Crystal record: Mg2Cd4ZnS7 (R-3m)

Mg2Cd4ZnS7 was built from Pb2Cd4HgTe7 (R-3m; itself made from CdTe by substitution) by replacing Hg by Zn, then replacing Te by S, then replacing Pb by Mg.

The DFT code relaxed the cell in PBE, with the DFT code's soft PAW datasets, plane waves to 420 eV, Gaussian smearing of 0.1 eV. That geometry also served for the hybrid HSE06. A copy was also relaxed with the machine-learned potential PET-MAD-S 1.6.

Computing times, on virtual CPUs of a shared Intel Xeon (Granite Rapids) server
Method | k-points | One run
PBE | 9×9×9 | 2.7 min on 4 CPUs
HSE06 | 5×5×5 | 2.8 min on 8 CPUs
PET-MAD-S 1.6 | n/a | under 1 s on 1 CPU
One run is the wall time to compute the 14-atom cell from scratch, at fixed geometry with those k-points, plus any analysis of its bands, orbitals and charges, which differs between methods.

A machine-learned potential finds that this structure, once disturbed, distorts and gains at least 17 meV per atom. The HSE06 k-mesh misses a band edge, which was reached by a step of 0.40 eV along the PBE bands. The formation energy's elemental references include the S8 molecule.

Property | PBE | HSE06 | PET-MAD-S 1.6
Band gap (eV) | 0.47 | 1.46 | n/a
Formation energy (eV/atom) | −0.770 | n/a | −1.008
Volume per atom (Å³) | 19.34 | n/a | 18.89
Bulk modulus (GPa) | n/a | n/a | 82

In PBE the gap is indirect; the valence edge is mainly S p; the conduction edge is mainly Cd s and Zn s.

At 0 K, PET-MAD-S 1.6 finds no imaginary vibration in a supercell of 56 atoms.

data_Mg2Cd4ZnS7
_symmetry_space_group_name_H-M 'R-3m'
_symmetry_Int_Tables_number 166
_cell_length_a 3.79
_cell_length_b 3.79
_cell_length_c 65.287
_cell_angle_alpha 90
_cell_angle_beta 90
_cell_angle_gamma 120
loop_
_atom_site_label
_atom_site_fract_x
_atom_site_fract_y
_atom_site_fract_z
Cd1 0 0 0.4296
Cd2 0 0 0.2866
S1 0 0 0.212
S2 0 0 0.5
S3 0 0 0.0715
S4 0 0 0.3548
Zn1 0 0 0
Mg1 0 0 0.1438